Trigonal Ni2Li from first principles

Ni2Li was built from Ni2Cu (P-3m1) by replacing Cu by Li.

Our DFT code relaxed the cell in r2SCAN, with our DFT code's soft PAW datasets, plane waves to 500 eV, Gaussian smearing of 0.1 eV. A copy was also relaxed with the hybrid HSE06 (our DFT code), PBEsol (our DFT code) and the machine-learned potential PET-OMat-S.

Computing times, on virtual CPUs of a shared AMD EPYC server
Method | k-points | One run
r2SCAN (our DFT code) | 17×17×6 | 52 s on 1 CPU
PBEsol (our DFT code) | 17×17×6 | 34 s on 1 CPU
r2SCAN+SOC (VASP) | 17×17×6 | not given
mBEEF (VASP) | 17×17×6 | not given
MS2 (VASP) | 17×17×6 | not given
HSE06 (our DFT code) | 14×14×5 | 41 s on 4 CPUs
RPA@PBEsol (VASP) | n/a | not given
PET-OMat-S | n/a | under 1 s on 1 CPU
PBEsol+DMFT (w2dynamics) | 26×26×10 | not given
One run is the wall time to compute the 3-atom cell from scratch, at fixed geometry with those k-points, plus any analysis of its bands, orbitals and charges, which differs between methods. The RPA's time for a cell covers about twenty starts of its program, on the primitive cell and several k-meshes, which count as one run. DMFT's k-points and times are for primitive cells, which can have fewer atoms, and one run covers its bands and all the iterations of its loop.

r2SCAN tends to overstate a metal's moments. The Fermi velocity is from interpolated bands, which at times puts it 10 to 20% too low. HSE06 tends to make a metal's bands too wide and its moments too large, so a GGA is often nearer to measurement. The density of states is a broadened average over interpolated bands, and can be 20% or more from the value at the Fermi level itself. The spins were started parallel, and another order may lie lower.

The crystal is trigonal (P-3m1). Its primitive cell in fractional coordinates:
a, b, c = 2.466, 2.466, 6.268 Å; α, β, γ = 90°, 90°, 120°
Ni 0.6667 0.3333 0.3417
Ni 0.3333 0.6667 0.6583
Li 0 0 0

Property | r2SCAN | HSE06 | PBEsol | PET-OMat-S
Formation energy (eV/atom) | 0.074 | 0.037 | 0.043 | 0.009
Spin moment per atom (μB) | 0.35 | 0.47 | 0.25 | n/a
Volume per atom (Å³) | 11.00 | 11.50 | 10.79 | 11.11
Bulk modulus (GPa) | n/a | n/a | 118 | 110
Density of states at E_F (states/eV per atom) | 0.91 | 0.45 | 1.22 | n/a
Shear modulus (GPa) | n/a | n/a | 52 | 49
Debye temperature from elasticity (K) | n/a | n/a | 431 | 419
Highest phonon at Γ (cm⁻¹) | 416 | 504 | 434 | 437
Mean Fermi velocity (10⁵ m/s) | 2.9 | n/a | 2.2 | n/a

It has no band gap in r2SCAN, and the states at the Fermi level are mainly Ni d. It has none in HSE06 either. Dynamical mean-field theory (PBEsol+DMFT in w2dynamics; U = 8.5 eV and J = 0.93 eV on Ni d) describes the paramagnet at 600 K. Such results depend on U and J. The paramagnet is a Fermi liquid. It has a mass enhancement of 2.3 and no large unscreened d moment.

At 0 K, r2SCAN finds no imaginary vibration at the zone centre, though HSE06 finds it unstable against strain. In r2SCAN it is unstable against its elements. The RPA's numerical error is about 5 meV per atom in a crystal with a clear gap and 15 in one without (40 in a magnetic metal), or at times three times that, so it doesn't resolve smaller differences. Its formation energies count from magnetic elements whose own energies can be 0.1 to 0.2 eV per atom off. In RPA@PBEsol (VASP), at the r2SCAN geometry and so with some strain energy, this crystal's formation energy from the elements is 0.025 eV/atom.